Relaxed structures: Fe5Co

The amount of Zn in Fe5Co was varied, by putting it in place of one Co atom in cells of 48 and 24 atoms. In each cell the atoms and the lattice relaxed.

Fe5Co (P-3m1), relaxed in r2SCAN+rVV10 (doubtful: the cells may be in different spin or electronic states, so their differences needn't come from the stated change):
{"group": "P-3m1", "cell": {"a": 2.426, "c": 23.07}, "sites": [["Co", "2d", "1/3", "2/3", 0.2084], ["Fe", "2d", "1/3", "2/3", 0.0416], ["Fe", "2d", "1/3", "2/3", 0.3751], ["Fe", "2d", "1/3", "2/3", 0.5419], ["Fe", "2d", "1/3", "2/3", 0.7071], ["Fe", "2d", "1/3", "2/3", 0.876]]}

Zn substituting for Co in Fe5Co (P-3m1), 12.5% Zn, spin-polarized, relaxed in r2SCAN (doubtful: the cells may be in different spin or electronic states, so their differences needn't come from the stated change):
{"group": "P3m1", "cell": {"a": 5.051, "c": 26.049}, "sites": [["Co", "1c", "2/3", "1/3", 0.7921], ["Co", "3d", 0.0099, 0.5049, 0.2079], ["Co", "3d", 0.1595, 0.319, 0.7921], ["Fe", "1a", 0, 0, 0.0421], ["Fe", "1a", 0, 0, 0.3736], ["Fe", "1a", 0, 0, 0.5418], ["Fe", "1a", 0, 0, 0.7076], ["Fe", "1a", 0, 0, 0.8767], ["Fe", "1c", "2/3", "1/3", 0.1255], ["Fe", "1c", "2/3", "1/3", 0.2904], ["Fe", "1c", "2/3", "1/3", 0.4579], ["Fe", "1c", "2/3", "1/3", 0.6276], ["Fe", "1c", "2/3", "1/3", 0.9569], ["Fe", "3d", 0.001, 0.5005, 0.3738], ["Fe", "3d", 0.0012, 0.5006, 0.042], ["Fe", "3d", 0.0025, 0.5012, 0.711], ["Fe", "3d", 0.0027, 0.5014, 0.8732], ["Fe", "3d", 0.1666, 0.3333, 0.4579], ["Fe", "3d", 0.1673, 0.3345, 0.6258], ["Fe", "3d", 0.1677, 0.3354, 0.9583], ["Fe", "3d", 0.1678, 0.3355, 0.2897], ["Fe", "3d", 0.1678, 0.3357, 0.1261], ["Fe", "3d", 0.5, 0.0001, 0.5422], ["Zn", "1a", 0, 0, 0.2079]]}

Zn substituting for Co in Fe5Co (P-3m1), 12.5% Zn, spin-polarized, relaxed in PBEsol (doubtful):
{"group": "P3m1", "cell": {"a": 4.875, "c": 23.308}, "sites": [["Co", "1c", "2/3", "1/3", 0.7909], ["Co", "3d", 0.1664, 0.3328, 0.7912], ["Co", "3d", 0.5002, 0.0004, 0.2084], ["Fe", "1a", 0, 0, 0.0399], ["Fe", "1a", 0, 0, 0.3767], ["Fe", "1a", 0, 0, 0.5422], ["Fe", "1a", 0, 0, 0.7067], ["Fe", "1a", 0, 0, 0.8758], ["Fe", "1c", "2/3", "1/3", 0.1242], ["Fe", "1c", "2/3", "1/3", 0.2928], ["Fe", "1c", "2/3", "1/3", 0.4591], ["Fe", "1c", "2/3", "1/3", 0.6251], ["Fe", "1c", "2/3", "1/3", 0.9578], ["Fe", "3d", 0.0002, 0.5001, 0.0403], ["Fe", "3d", 0.0011, 0.5005, 0.8751], ["Fe", "3d", 0.0011, 0.5006, 0.7072], ["Fe", "3d", 0.0013, 0.5007, 0.5425], ["Fe", "3d", 0.167, 0.334, 0.6253], ["Fe", "3d", 0.1672, 0.3344, 0.9572], ["Fe", "3d", 0.1674, 0.3348, 0.4595], ["Fe", "3d", 0.1696, 0.3392, 0.2952], ["Fe", "3d", 0.1696, 0.3392, 0.1218], ["Fe", "3d", 0.5, 0.0001, 0.3765], ["Zn", "1a", 0, 0, 0.2085]]}

Zn substituting for Co in Fe5Co (P-3m1), 12.5% Zn, spin-polarized, relaxed in r2SCAN+rVV10 (doubtful: the cells may be in different spin or electronic states, so their differences needn't come from the stated change):
{"group": "P3m1", "cell": {"a": 5.034, "c": 25.943}, "sites": [["Co", "1c", "2/3", "1/3", 0.7921], ["Co", "3d", 0.0096, 0.5048, 0.2079], ["Co", "3d", 0.1603, 0.3207, 0.7921], ["Fe", "1a", 0, 0, 0.0421], ["Fe", "1a", 0, 0, 0.3736], ["Fe", "1a", 0, 0, 0.5418], ["Fe", "1a", 0, 0, 0.7078], ["Fe", "1a", 0, 0, 0.8764], ["Fe", "1c", "2/3", "1/3", 0.1256], ["Fe", "1c", "2/3", "1/3", 0.2903], ["Fe", "1c", "2/3", "1/3", 0.4579], ["Fe", "1c", "2/3", "1/3", 0.6276], ["Fe", "1c", "2/3", "1/3", 0.957], ["Fe", "3d", 0.0008, 0.5004, 0.3737], ["Fe", "3d", 0.001, 0.5005, 0.0421], ["Fe", "3d", 0.0024, 0.5012, 0.711], ["Fe", "3d", 0.0026, 0.5013, 0.8733], ["Fe", "3d", 0.1666, 0.3333, 0.4579], ["Fe", "3d", 0.1672, 0.3344, 0.6258], ["Fe", "3d", 0.1676, 0.3352, 0.9583], ["Fe", "3d", 0.1677, 0.3353, 0.2897], ["Fe", "3d", 0.1677, 0.3355, 0.126], ["Fe", "3d", 0.5, 0.0001, 0.5422], ["Zn", "1a", 0, 0, 0.2079]]}

Zn substituting for Co in Fe5Co (P-3m1), 25% Zn, spin-polarized, relaxed in r2SCAN (doubtful: the cells may be in different spin or electronic states, so their differences needn't come from the stated change):
24
Lattice="2.5176 0 0 -1.2588 2.1803 0 0 0 52.4827" pbc="T T T"
Fe 0 1.454 1.041
Fe 1.259 0.727 3.233
Zn 0 1.454 5.457
Fe 1.259 0.727 7.682
Fe 0 1.454 9.872
Fe 1.259 0.727 12.069
Fe 0 1.454 14.269
Fe 1.259 0.727 16.467
Fe 0 1.454 18.658
Co 1.259 0.727 20.814
Fe 0 1.454 22.966
Fe 1.259 0.727 25.159
Fe 0 1.454 27.354
Fe 1.259 0.727 29.547
Co 0 1.454 31.697
Fe 1.259 0.727 33.851
Fe 0 1.454 36.042
Fe 1.259 0.727 38.241
Fe 0 1.454 40.443
Fe 1.259 0.727 42.641
Fe 0 1.454 44.833
Co 1.259 0.727 46.988
Fe 0 1.454 49.138
Fe 1.259 0.727 51.33

Zn substituting for Co in Fe5Co (P-3m1), 25% Zn, spin-polarized, relaxed in PBEsol (doubtful: it relaxed to a cell whose proportions differ from the given one's by over 8%):
24
Lattice="2.4355 0 0 -1.2178 2.1092 0 0 0 46.5471" pbc="T T T"
Fe 0 1.406 0.805
Fe 1.218 0.703 2.696
Zn 0 1.406 4.857
Fe 1.218 0.703 7.018
Fe 0 1.406 8.897
Fe 1.218 0.703 10.81
Fe 0 1.406 12.752
Fe 1.218 0.703 14.67
Fe 0 1.406 16.563
Co 1.218 0.703 18.511
Fe 0 1.406 20.454
Fe 1.218 0.703 22.356
Fe 0 1.406 24.275
Fe 1.218 0.703 26.177
Co 0 1.406 28.122
Fe 1.218 0.703 30.068
Fe 0 1.406 31.963
Fe 1.218 0.703 33.88
Fe 0 1.406 35.811
Fe 1.218 0.703 37.727
Fe 0 1.406 39.625
Co 1.218 0.703 41.571
Fe 0 1.406 43.523
Fe 1.218 0.703 45.436

Zn substituting for Co in Fe5Co (P-3m1), 25% Zn, spin-polarized, relaxed in r2SCAN+rVV10 (doubtful: the cells may be in different spin or electronic states, so their differences needn't come from the stated change):
24
Lattice="2.5092 0 0 -1.2546 2.173 0 0 0 52.2441" pbc="T T T"
Fe 0 1.449 1.038
Fe 1.255 0.724 3.22
Zn 0 1.449 5.432
Fe 1.255 0.724 7.645
Fe 0 1.449 9.827
Fe 1.255 0.724 12.015
Fe 0 1.449 14.205
Fe 1.255 0.724 16.393
Fe 0 1.449 18.575
Co 1.255 0.724 20.717
Fe 0 1.449 22.86
Fe 1.255 0.724 25.042
Fe 0 1.449 27.228
Fe 1.255 0.724 29.411
Co 0 1.449 31.553
Fe 1.255 0.724 33.696
Fe 0 1.449 35.879
Fe 1.255 0.724 38.068
Fe 0 1.449 40.26
Fe 1.255 0.724 42.449
Fe 0 1.449 44.631
Co 1.255 0.724 46.774
Fe 0 1.449 48.915
Fe 1.255 0.724 51.096
